Rb2AgNbO4 (I-4)

Rb2AgNbO4 was built from K2NaNbO4 (I-4) by replacing Na by Ag, then replacing K by Rb.

Our DFT code relaxed the cell in HSE06, with our DFT code's soft PAW datasets, plane waves to 420 eV, Gaussian smearing of 0.02 eV, and energies, forces and stresses corrected to twice the k-points along each axis by r2SCAN's change. A copy was also relaxed with r2SCAN (our DFT code), the machine-learned potential MACE-MPA-0 and r2SCAN+D3(BJ)-ATM (our DFT code).

Computing times, on virtual CPUs of a shared Intel Xeon server
Method | k-points | One run
HSE06 (our DFT code) | 4×4×4 | 4.4 min on 1 CPU
r2SCAN (our DFT code) | 6×6×6 | 1.8 min on 1 CPU
r2SCAN+D3(BJ)-ATM (our DFT code) | 6×6×6 | 80 s on 1 CPU
SCAN+rVV10 (VASP) | 6×6×6 | not given
sX-LDA (VASP) | 3×3×3 | not given
HSE06+BSE (VASP) | 6×6×6 | not given
MACE-MPA-0 | n/a | under 1 s on 1 CPU
One run is the wall time to compute the 8-atom cell from scratch, at fixed geometry with those k-points, plus any analysis of its bands, orbitals and charges, which differs between methods. Semilocal runs correct the energies, forces and stresses of HSE06 (our DFT code) for a coarse k-mesh, and a single run's time leaves them out. The time of a method with +BSE in its name includes its semilocal bands and screening, but not the run whose gap it borrows.

The cell's proportions changed by 43% as it relaxed.

The crystal is tetragonal (I-4). Its primitive cell in fractional coordinates:
a, b, c = 5.974, 5.974, 5.974 Å; α, β, γ = 115.07°, 115.07°, 98.77°
O 0.4754 0.9239 0.1689
O 0.0761 0.245 0.5516
O 0.755 0.3065 0.8311
O 0.6935 0.5246 0.4484
Ag 0.5 0.5 0
Rb 0 0 0
Rb 0.25 0.75 0.5
Nb 0.75 0.25 0.5

At 0 K, HSE06 finds no imaginary vibration at the zone centre, though PBEsol in our DFT code finds it unstable, with imaginary vibration at the zone centre (down to 26i cm⁻¹).

Property | HSE06 | r2SCAN | MACE-MPA-0 | r2SCAN+D3(BJ)-ATM
Band gap (eV) | 3.67 | 2.57 | n/a | 2.58
Formation energy (eV/atom) | −1.877 | −2.006 | −1.933 | −2.018
Volume per atom (Å³) | 19.99 | 19.47 | 21.05 | 19.17
Bulk modulus (GPa) | n/a | n/a | 36 | n/a
Harmonic-mean electron mass (m_e) | n/a | 0.705 | n/a | 0.708

In HSE06 the gap is indirect. Excitons were added by the Bethe-Salpeter equation (HSE06+BSE, in VASP), on r2SCAN bands moved rigidly to the gap of HSE06. In tests, such excitons' binding energies lay 10 to 90% above those of published calculations. The ions are held still. In a polar crystal their screening weakens the real binding, at times severalfold if it is well under 1 eV. The equation's k-mesh and limited bands can put its refractive index 5% off, or 10% near the absorption edge. HSE06's gap is often 1 to 3 eV too narrow in a wide-gap crystal, and about 1 eV in a thin film, which puts the excitons too low by as much, and an index up to 15% too high. In HSE06+BSE, the lowest direct exciton's binding energy is 1.53 eV, the lowest bright exciton's energy is 2.92 eV and the mean refractive index at 589 nm is 1.90. The binding energy counts from the smallest direct gap, and that exciton is bright.